Relaxed structures: InGa4P4As

Films of InGa4P4As with (11-20) faces were cut to different thicknesses. Each has the bulk's composition, and bare surfaces. Indices refer to the conventional cell of the ordered crystal (R3m). The in-plane lattice was held at the bulk's, and all atoms relaxed.

InGa4P4As (R3m), relaxed in r2SCAN+rVV10:
{"group": "R3m", "cell": {"a": 3.934, "c": 48.36}, "sites": [["As", "3a", 0, 0, 0.3501], ["Ga", "3a", 0, 0, 0.4006], ["Ga", "3a", 0, 0, 0.6019], ["Ga", "3a", 0, 0, 0.7981], ["Ga", "3a", 0, 0, 0.9993], ["In", "3a", 0, 0, 0.1996], ["P", "3a", 0, 0, 0.147], ["P", "3a", 0, 0, 0.5534], ["P", "3a", 0, 0, 0.7494], ["P", "3a", 0, 0, 0.9507]]}

The (11-20) surface of InGa4P4As (R3m), 3.9 Å film, relaxed in HSE06:
20
Lattice="16.3647 0.0026 0 -0.9556 6.7784 0 0 0 14.9683" pbc="T T F"
P 10.881 0.253 6.144
As 0.129 5.626 6.211
P 3.967 1.535 6.385
P 13.624 2.932 6.379
P 6.794 4.159 6.36
Ga 12.901 0.848 7.142
Ga 6.051 2.127 7.231
Ga 15.713 3.552 7.205
In 9.058 4.917 7.172
Ga 2.258 6.263 7.197
Ga 5.574 5.516 7.737
Ga 16.191 0.163 7.763
In 9.536 1.528 7.797
Ga 2.736 2.873 7.771
Ga 12.423 4.237 7.827
P 7.272 0.77 8.608
P 3.489 4.924 8.584
P 13.146 6.321 8.589
As 0.607 2.237 8.757
P 10.403 3.643 8.824

The (11-20) surface of InGa4P4As (R3m), 3.9 Å film, relaxed in PBEsol:
20
Lattice="16.2796 -0.0002 0 -0.9518 6.7515 0 0 0 14.9683" pbc="T T F"
P 10.832 0.245 6.129
As 0.129 5.601 6.202
P 3.947 1.525 6.375
P 13.554 2.916 6.369
P 6.759 4.137 6.351
Ga 12.832 0.845 7.153
Ga 6.016 2.12 7.245
Ga 15.627 3.54 7.22
In 9.009 4.901 7.193
Ga 2.241 6.24 7.209
Ga 16.103 0.164 7.749
Ga 5.54 5.495 7.723
In 9.485 1.525 7.775
Ga 2.717 2.864 7.759
Ga 12.356 4.221 7.815
P 7.235 0.761 8.618
P 3.471 4.901 8.593
P 13.079 6.292 8.599
As 0.605 2.225 8.766
P 10.357 3.621 8.839

The (11-20) surface of InGa4P4As (R3m), 3.9 Å film, relaxed in r2SCAN:
20
Lattice="16.3319 0.0012 0 -0.9543 6.7692 0 0 0 14.9683" pbc="T T F"
P 10.868 0.254 6.134
As 0.127 5.621 6.222
P 3.958 1.526 6.394
P 13.595 2.933 6.388
P 6.778 4.142 6.367
Ga 12.875 0.851 7.138
Ga 6.037 2.116 7.236
Ga 15.678 3.552 7.208
In 9.043 4.911 7.176
Ga 2.25 6.252 7.201
Ga 5.56 5.501 7.733
Ga 16.155 0.167 7.761
In 9.52 1.527 7.792
Ga 2.727 2.867 7.767
Ga 12.398 4.235 7.83
P 7.255 0.758 8.601
P 3.481 4.911 8.574
P 13.118 6.318 8.58
As 0.604 2.237 8.746
P 10.39 3.639 8.834

The (11-20) surface of InGa4P4As (R3m), 5.9 Å film, relaxed in HSE06:
30
Lattice="16.3647 0.0026 0 -0.9556 6.7784 0 0 0 16.9365" pbc="T T F"
P 10.742 0.425 6.149
As -0.018 5.799 6.224
P 6.591 4.347 6.343
P 3.852 1.662 6.361
P 13.495 3.055 6.357
In 9.027 4.886 6.704
Ga 15.716 3.545 6.834
Ga 12.915 0.846 6.859
Ga 6.061 2.147 6.897
Ga 2.281 6.247 6.883
P 7.269 0.831 8.468
In 9.828 1.193 8.468
As 0.618 2.235 8.468
Ga 3.074 2.557 8.468
P 10.364 3.656 8.468
Ga 12.726 3.938 8.468
P 3.467 4.936 8.468
Ga 5.85 5.233 8.468
P 13.132 6.318 8.468
Ga -0.846 6.596 8.468
Ga 6.061 2.147 10.04
Ga 12.915 0.846 10.078
Ga 15.716 3.545 10.103
Ga 2.281 6.247 10.053
In 9.027 4.886 10.232
P 3.852 1.662 10.576
P 13.495 3.055 10.58
P 6.591 4.347 10.594
As -0.018 5.799 10.712
P 10.742 0.425 10.787

The (11-20) surface of InGa4P4As (R3m), 5.9 Å film, relaxed in PBEsol:
30
Lattice="16.2796 -0.0002 0 -0.9518 6.7515 0 0 0 16.9365" pbc="T T F"
P 10.686 0.433 6.141
As -0.027 5.784 6.221
P 6.539 4.335 6.339
P 3.826 1.66 6.356
P 13.417 3.044 6.352
In 8.973 4.871 6.722
Ga 12.849 0.841 6.878
Ga 6.027 2.141 6.916
Ga 15.631 3.533 6.851
Ga 2.262 6.226 6.901
P 7.236 0.816 8.468
In 9.791 1.172 8.468
As 0.624 2.218 8.468
Ga 3.076 2.534 8.468
P 10.321 3.634 8.468
Ga 12.677 3.908 8.468
P 3.451 4.908 8.468
Ga 5.825 5.199 8.468
P 13.071 6.28 8.468
Ga -0.83 6.554 8.468
Ga 6.027 2.141 10.021
Ga 2.262 6.226 10.036
Ga 12.849 0.841 10.059
Ga 15.631 3.533 10.086
In 8.973 4.871 10.214
P 3.826 1.66 10.581
P 13.417 3.044 10.584
P 6.539 4.335 10.598
As -0.027 5.784 10.716
P 10.686 0.433 10.795

The (11-20) surface of InGa4P4As (R3m), 5.9 Å film, relaxed in r2SCAN:
30
Lattice="16.3319 0.0012 0 -0.9543 6.7692 0 0 0 16.9365" pbc="T T F"
P 10.73 0.427 6.142
As -0.019 5.79 6.23
P 6.567 4.339 6.345
P 3.841 1.656 6.364
P 13.473 3.05 6.36
In 9.009 4.875 6.7
Ga 15.686 3.541 6.837
Ga 12.894 0.846 6.86
Ga 6.042 2.144 6.901
Ga 2.273 6.238 6.888
P 7.249 0.828 8.468
In 9.813 1.185 8.468
As 0.617 2.233 8.468
Ga 3.066 2.552 8.468
P 10.351 3.649 8.468
Ga 12.706 3.933 8.468
P 3.456 4.927 8.468
Ga 5.833 5.225 8.468
P 13.107 6.309 8.468
Ga -0.844 6.589 8.468
Ga 6.042 2.144 10.036
Ga 2.273 6.238 10.049
Ga 12.894 0.846 10.077
Ga 15.686 3.541 10.099
In 9.009 4.875 10.237
P 3.841 1.656 10.572
P 13.473 3.05 10.577
P 6.567 4.339 10.592
As -0.019 5.79 10.707
P 10.73 0.427 10.794

The (11-20) surface of InGa4P4As (R3m), 7.9 Å film, relaxed in HSE06:
40
Lattice="16.3647 0.0026 0 -0.9556 6.7784 0 0 0 18.9047" pbc="T T F"
P 10.757 0.414 6.059
As 0.003 5.791 6.183
P 6.593 4.345 6.349
P 3.829 1.673 6.384
P 13.489 3.061 6.371
In 9.007 4.934 6.79
Ga 12.871 0.872 6.931
Ga 15.685 3.591 6.928
Ga 6.006 2.185 7.013
Ga 2.247 6.283 6.997
In 9.741 1.263 8.251
Ga -0.916 6.671 8.307
Ga 2.997 2.626 8.391
Ga 12.671 4 8.39
Ga 5.809 5.298 8.375
P 7.218 0.876 8.515
As 0.559 2.282 8.53
P 10.326 3.691 8.51
P 3.446 4.979 8.523
P 13.094 6.362 8.495
P 10.804 0.301 10.395
P 3.924 1.589 10.381
P 13.572 2.973 10.409
P 6.74 4.266 10.39
As 0.081 5.671 10.375
Ga 13.149 0.611 10.515
Ga 6.287 1.909 10.53
Ga 2.519 6.015 10.514
Ga -0.438 3.282 10.597
In 9.263 4.652 10.654
Ga 2.724 2.894 11.908
Ga 5.528 5.574 11.892
Ga 16.163 0.202 11.977
Ga 12.393 4.262 11.974
In 9.485 1.545 12.114
P 3.351 5.062 12.52
P 13.012 6.45 12.534
P 7.071 0.956 12.556
As 0.481 2.402 12.721
P 10.279 3.803 12.846

The (11-20) surface of InGa4P4As (R3m), 7.9 Å film, relaxed in PBEsol:
40
Lattice="16.2796 -0.0002 0 -0.9518 6.7515 0 0 0 18.9047" pbc="T T F"
P 10.702 0.419 6.049
As -0.001 5.774 6.183
P 3.799 1.671 6.389
P 13.411 3.051 6.376
P 6.546 4.331 6.354
In 8.955 4.924 6.819
Ga 12.799 0.869 6.953
Ga 5.967 2.18 7.038
Ga 15.598 3.582 6.951
Ga 2.229 6.261 7.022
In 9.695 1.25 8.247
Ga -0.906 6.637 8.309
Ga 2.987 2.61 8.402
Ga 12.615 3.976 8.402
Ga 5.784 5.269 8.385
P 7.182 0.864 8.52
As 0.558 2.268 8.538
P 10.28 3.672 8.522
P 3.433 4.952 8.529
P 13.03 6.328 8.5
P 10.756 0.296 10.382
P 3.909 1.576 10.375
P 13.506 2.952 10.405
P 6.706 4.24 10.385
As 0.082 5.644 10.367
Ga 13.091 0.601 10.503
Ga 6.259 1.893 10.519
Ga 2.511 5.986 10.503
Ga -0.43 3.261 10.596
In 9.219 4.626 10.658
Ga 2.705 2.886 11.883
Ga 5.491 5.555 11.866
Ga 16.074 0.206 11.954
Ga 12.323 4.245 11.952
In 9.431 1.548 12.086
P 3.323 5.047 12.515
P 12.935 6.427 12.528
P 7.022 0.955 12.551
As 0.475 2.398 12.721
P 10.226 3.795 12.856

The (11-20) surface of InGa4P4As (R3m), 7.9 Å film, relaxed in r2SCAN:
40
Lattice="16.3319 0.0012 0 -0.9543 6.7692 0 0 0 18.9047" pbc="T T F"
P 10.745 0.417 6.048
As 0.002 5.784 6.196
P 3.815 1.669 6.395
P 13.465 3.058 6.381
P 6.569 4.337 6.358
In 8.99 4.927 6.787
Ga 12.849 0.872 6.929
Ga 15.655 3.587 6.932
Ga 5.988 2.18 7.016
Ga 2.24 6.273 7.001
In 9.725 1.256 8.246
Ga -0.914 6.663 8.315
Ga 2.989 2.622 8.398
Ga 12.649 3.996 8.398
Ga 5.793 5.289 8.382
P 7.199 0.872 8.51
As 0.557 2.279 8.527
P 10.312 3.685 8.51
P 3.436 4.97 8.521
P 13.069 6.354 8.492
P 10.789 0.301 10.394
P 3.914 1.585 10.383
P 13.547 2.969 10.413
P 6.722 4.256 10.395
As 0.08 5.664 10.378
Ga 13.127 0.611 10.507
Ga 6.27 1.904 10.523
Ga 2.511 6.006 10.507
Ga -0.436 3.278 10.59
In 9.248 4.641 10.659
Ga 2.717 2.888 11.903
Ga 5.51 5.565 11.889
Ga 16.132 0.202 11.973
Ga 12.372 4.256 11.975
In 9.467 1.543 12.118
P 7.046 0.952 12.547
P 3.338 5.053 12.51
P 12.988 6.443 12.523
As 0.479 2.399 12.709
P 10.268 3.801 12.856

The (11-20) surface of InGa4P4As (R3m), 7.9 Å film, relaxed in r2SCAN+rVV10:
40
Lattice="16.2797 0.0012 0 -0.9512 6.7473 0 0 0 18.9047" pbc="T T F"
P 10.709 0.416 6.046
As 0 5.768 6.196
P 3.799 1.667 6.393
P 13.419 3.051 6.381
P 6.546 4.327 6.357
In 8.962 4.91 6.795
Ga 12.807 0.868 6.933
Ga 15.605 3.576 6.937
Ga 5.968 2.174 7.019
Ga 2.232 6.253 7.006
In 9.695 1.248 8.245
Ga -0.908 6.64 8.315
Ga 2.98 2.612 8.4
Ga 12.612 3.981 8.4
Ga 5.777 5.271 8.384
P 7.176 0.869 8.514
As 0.555 2.272 8.531
P 10.28 3.671 8.517
P 3.426 4.953 8.525
P 13.029 6.332 8.495
P 10.756 0.298 10.388
P 3.902 1.579 10.38
P 13.504 2.959 10.41
P 6.701 4.243 10.391
As 0.08 5.645 10.373
Ga 13.088 0.607 10.504
Ga 6.253 1.897 10.521
Ga 2.504 5.985 10.505
Ga -0.432 3.266 10.589
In 9.219 4.622 10.66
Ga 2.708 2.879 11.899
Ga 5.492 5.548 11.885
Ga 16.081 0.202 11.968
Ga 12.332 4.242 11.972
In 9.438 1.536 12.109
P 7.021 0.954 12.547
P 3.323 5.04 12.512
P 12.943 6.425 12.524
As 0.475 2.394 12.709
P 10.233 3.79 12.859
